Relaxed structures: AgAuAl

The Ag and Au atoms of AgAuAl were arranged in different patterns on the sites that they share. All patterns used one cell of 12 atoms with 8 of these sites, and the atoms and the lattice relaxed.

AgAuAl (Fmm2), relaxed in r2SCAN (VASP):
{"group": "Fmm2", "cell": {"a": 4.675, "b": 4.679, "c": 8.985}, "sites": [["Ag", "4a", 0, 0, 0.6602], ["Al", "4a", 0, 0, 0.9926], ["Au", "4a", 0, 0, 0.3472]]}

AgAuAl (Fmm2), relaxed in PBEsol (VASP):
{"group": "Fmm2", "cell": {"a": 4.661, "b": 4.668, "c": 8.858}, "sites": [["Ag", "4a", 0, 0, 0.6603], ["Al", "4a", 0, 0, 0.9944], ["Au", "4a", 0, 0, 0.3454]]}

AgAuAl (Cmcm), relaxed in r2SCAN (VASP):
{"group": "Cmcm", "cell": {"a": 4.6, "b": 9.213, "c": 4.623}, "sites": [["Ag", "4c", 0, 0.0834, 0.25], ["Al", "4c", 0, 0.2521, 0.75], ["Au", "4c", 0, 0.3942, 0.25]]}

AgAuAl (Cmcm), relaxed in PBEsol (VASP):
{"group": "Cmcm", "cell": {"a": 4.613, "b": 8.98, "c": 4.638}, "sites": [["Ag", "4c", 0, 0.0838, 0.25], ["Al", "4c", 0, 0.2528, 0.75], ["Au", "4c", 0, 0.3973, 0.25]]}

AgAuAl (Amm2), relaxed in PBEsol (VASP):
{"group": "Amm2", "cell": {"a": 9.323, "b": 4.637, "c": 8.905}, "sites": [["Ag", "2b", 0.5, 0, 0.3507], ["Ag", "2b", 0.5, 0, 0.666], ["Ag", "4c", 0.2526, 0, 0.8423], ["Al", "2a", 0, 0, 0.0121], ["Al", "2b", 0.5, 0, 0.0084], ["Al", "4c", 0.2461, 0, 0.5069], ["Au", "2a", 0, 0, 0.3526], ["Au", "2a", 0, 0, 0.6673], ["Au", "4c", 0.2546, 0, 0.1563]]}

AgAuAl (Cmmm), relaxed in r2SCAN (VASP):
{"group": "Cmmm", "cell": {"a": 4.636, "b": 9.061, "c": 4.654}, "sites": [["Ag", "4j", 0, 0.3429, 0.5], ["Al", "2b", 0, 0.5, 0], ["Al", "2d", 0, 0, 0.5], ["Au", "4i", 0, 0.1557, 0]]}

AgAuAl (Cmmm), relaxed in PBEsol (VASP):
{"group": "Cmmm", "cell": {"a": 4.633, "b": 8.918, "c": 4.649}, "sites": [["Ag", "4j", 0, 0.3422, 0.5], ["Al", "2b", 0, 0.5, 0], ["Al", "2d", 0, 0, 0.5], ["Au", "4i", 0, 0.1569, 0]]}
